Computed properties of BaSr5SSe3Te2 (Cm)

BaSr5SSe3Te2 was modelled from Ba6SSe3Te2 (C2/m) by replacing 83.3% of the Ba by Sr in an ordered pattern.

How was it computed?
r2SCAN: meta-GGA DFT (our DFT code), gave the structure
G0W0@HSE06: many-body GW (VASP), at the r2SCAN geometry
PBEsol: plane-wave DFT (our DFT code), relaxed for itself

Computing times, on virtual CPUs of a shared AMD EPYC server
Method | k-points | One run
r2SCAN (our DFT code) | 6×3×6 | 4.6 min on 1 CPU
PBEsol (our DFT code) | 6×3×6 | 2.7 min on 1 CPU
HSE06 (our DFT code) | 3×2×3 | 95 s on 2 CPUs
G0W0@HSE06 (VASP) | 2×1×2 | not given
evGW0@r2SCAN (VASP) | 3×1×3 | not given
One run is the wall time to compute the 12-atom cell from scratch, at fixed geometry with those k-points, plus any analysis of its bands, orbitals and charges, which differs between methods.

The G0W0@HSE06 gap is rough, as its basis and k-mesh aren't fully converged. Spin-orbit coupling is left out of the properties listed below, though the crystal holds Te. The formation energy's elemental references include the S8 molecule.

Where are the atoms?
The crystal is monoclinic (Cm). Its primitive cell in extended XYZ format, in Å:
12
Lattice="0 4.5433 0 -2.0991 0 8.8811 9.9546 -2.2717 0.0041" pbc="T T T"
S 8.88 2.272 4.529
Se 7.864 2.272 8.8
Se 5.244 0 5.903
Se 2.687 2.272 3.005
Te 6.217 0 1.472
Te 1.568 2.272 7.386
Sr 3.02 0 0.808
Sr 4.822 2.272 8.044
Sr 2.083 0 5.092
Sr 5.803 2.272 3.825
Sr 8.338 0 6.579
Ba -0.487 2.272 2.314

What does the calculation predict?
Method | Band gap (eV) | Formation energy (eV/atom) | Volume per atom (Å³) | Mean static permittivity
r2SCAN | 2.23 | −2.258 | 33.48 | 11.5
G0W0@HSE06 | 3.11 | n/a | n/a | n/a
PBEsol | 1.64 | −1.961 | 32.12 | 12.6

In r2SCAN the gap is indirect; the valence edge is mainly Te p and Se p; the conduction edge is mainly Sr d. The self-consistent evGW0@r2SCAN in the program VASP gives a band gap of 3.21 eV.

What is known of its stability?
At 0 K, r2SCAN finds no imaginary vibration at the zone centre.